Relaxed structures: Sr3AlO4F

In Sr3AlO4F, every Sr atom was replaced by Ca or Ba. Each began in the structure of Sr3AlO4F, and the atoms and the lattice relaxed within its symmetry.

Sr3AlO4F (I4/mcm), relaxed in r2SCAN (VASP):
{"group": "I4/mcm", "cell": {"a": 6.765, "c": 11.169}, "sites": [["Al", "4b", 0, 0.5, 0.25], ["F", "4c", 0, 0, 0], ["O", "16l", 0.1424, 0.3576, 0.1484], ["Sr", "4a", 0, 0, 0.25], ["Sr", "8h", 0.1678, 0.3322, 0.5]]}

Sr3AlO4F (I4/mcm), relaxed in PBEsol (GPAW):
{"group": "I4/mcm", "cell": {"a": 6.715, "c": 11.162}, "sites": [["Al", "4b", 0, 0.5, 0.25], ["F", "4c", 0, 0, 0], ["O", "16l", 0.1443, 0.3557, 0.1474], ["Sr", "4a", 0, 0, 0.25], ["Sr", "8h", 0.1673, 0.3327, 0.5]]}

Ca3AlO4F (I4/mcm), relaxed in r2SCAN (VASP):
{"group": "I4/mcm", "cell": {"a": 6.362, "c": 10.819}, "sites": [["Al", "4b", 0, 0.5, 0.25], ["Ca", "4a", 0, 0, 0.25], ["Ca", "8h", 0.167, 0.333, 0.5], ["F", "4c", 0, 0, 0], ["O", "16l", 0.1488, 0.3512, 0.1446]]}

Ca3AlO4F (I4/mcm), relaxed in PBEsol (GPAW):
{"group": "I4/mcm", "cell": {"a": 6.321, "c": 10.821}, "sites": [["Al", "4b", 0, 0.5, 0.25], ["Ca", "4a", 0, 0, 0.25], ["Ca", "8h", 0.1668, 0.3332, 0.5], ["F", "4c", 0, 0, 0], ["O", "16l", 0.1507, 0.3493, 0.1437]]}

Ba3AlO4F (I4/mcm), relaxed in PBEsol (GPAW):
{"group": "I4/mcm", "cell": {"a": 7.174, "c": 11.532}, "sites": [["Al", "4b", 0, 0.5, 0.25], ["Ba", "4a", 0, 0, 0.25], ["Ba", "8h", 0.1687, 0.3313, 0.5], ["F", "4c", 0, 0, 0], ["O", "16l", 0.1379, 0.3621, 0.1519]]}

Ba3AlO4F (I4/mcm), held on the lattice of Sr3AlO4F, relaxed in r2SCAN (VASP):
{"group": "I4/mcm", "cell": {"a": 6.765, "c": 11.169}, "sites": [["Al", "4b", 0, 0.5, 0.25], ["Ba", "4a", 0, 0, 0.25], ["Ba", "8h", 0.1654, 0.3346, 0.5], ["F", "4c", 0, 0, 0], ["O", "16l", 0.1434, 0.3566, 0.154]]}

Ba3AlO4F (I4/mcm), held on the lattice of Sr3AlO4F, relaxed in PBEsol (GPAW):
{"group": "I4/mcm", "cell": {"a": 6.715, "c": 11.162}, "sites": [["Al", "4b", 0, 0.5, 0.25], ["Ba", "4a", 0, 0, 0.25], ["Ba", "8h", 0.164, 0.336, 0.5], ["F", "4c", 0, 0, 0], ["O", "16l", 0.1455, 0.3545, 0.1534]]}
